Crystal record: YPtRhSi2 (I-4m2)

This crystal was derived from YIrRhSi2 (I-4m2) by replacing Ir by Pt.

How was it computed?
Structure relaxed by r2SCAN in our DFT code. Relaxed separately: PBEsol (our DFT code).

Computing times, on virtual CPUs of a shared AMD EPYC server
Method | k-points | One run
r2SCAN (our DFT code) | 10×10×10 | 52 s on 1 CPU
PBEsol (our DFT code) | 10×10×10 | 29 s on 1 CPU
rSCAN (GPAW) | 10×10×10 | not given
MS-B86bl (VASP) | 10×10×10 | not given
HSE06 (our DFT code) | 8×8×8 | 60 s on 4 CPUs
PBEsol+DMFT (w2dynamics) | 12×12×12 | not given
One run is the wall time to compute the 5-atom cell from scratch, at fixed geometry with those k-points, plus any analysis of its bands, orbitals and charges, which differs between methods. DMFT's k-points and times are for primitive cells, which can have fewer atoms, and one run covers its bands and all the iterations of its loop.

The plasma energy is the unscreened one, from the bands' slopes on the Fermi surface, which was sampled on a fine grid of its own, and not on the k-mesh. It is not the plasmon's energy, which is shifted by transitions between bands. Among metals that have been measured, Drude fits to optical data mostly come within 10% of such values for simple and noble metals. They are up to about 40% lower for transition metals and their compounds, and lower still for strongly correlated ones. The mean over directions is a root mean square. Spin-orbit coupling can matter with Pt: in tests on metals with 5d elements, it lowered the plasma energy by 5% typically and 17% at most. The resistivity is only the part that phonons cause in a perfect, ordered crystal, by the Boltzmann equation with harmonic phonons and no thermal expansion. In tests, half of 74 compounds measured 1.1 to 2 times r2SCAN's value, or 1.2 to 2.1 times PBEsol's, in part from their defects. A quarter measured more, carbides often several times as much, and a few about a third less than was computed. Spin-orbit coupling is left out, and can matter with Pt: in tests with Ta, W, Re, Ir and Pt, leaving it out put the resistivity 4 to 36% low. The mean over directions is the inverse of the mean conductivity, and is near a polycrystal's value.

What does the calculation predict?
Method | Formation energy (eV/atom) | Volume per atom (Å³) | Resistivity from phonons at 300 K (mean over directions), in μΩ cm | Drude plasma energy (mean over directions), in eV
r2SCAN | −1.160 | 16.47 | 22.7 | 4.01
PBEsol | −1.146 | 16.19 | 21.1 | 4.08

It has no band gap in r2SCAN. It has none in HSE06 either. Dynamical mean-field theory (PBEsol+DMFT in w2dynamics; U = 4.5 eV and J = 0.67 eV on Rh d) describes the paramagnet at 600 K. Such results depend on U and J. The paramagnet is a Fermi liquid. It has a mass enhancement of 1.0 and no large unscreened d moment.

What is known of its stability?
At 0 K, r2SCAN finds no imaginary vibration in a supercell of 320 atoms.

Where are the atoms?
Tetragonal, I-4m2 (No. 119), with a = 4.041 Å, c = 10.089 Å
Si 4e (0, 0, 0.3835)
Y 2a (0, 0, 0)
Rh 2c (0, 1/2, 1/4)
Pt 2d (1/2, 0, 1/4)